Relaxed structures: H2NiO2

In H2NiO2, every Ni atom was replaced by Mn, Co or Cd. Each began in the structure of H2NiO2, and the atoms and the lattice relaxed within its symmetry.

H2CdO2 (P-3m1), relaxed in rev-vdW-DF2 (VASP):
{"group": "P-3m1", "cell": {"a": 3.545, "c": 4.611}, "sites": [["Cd", "1a", 0, 0, 0], ["H", "2d", "1/3", "2/3", 0.5468], ["O", "2d", "1/3", "2/3", 0.7592]]}
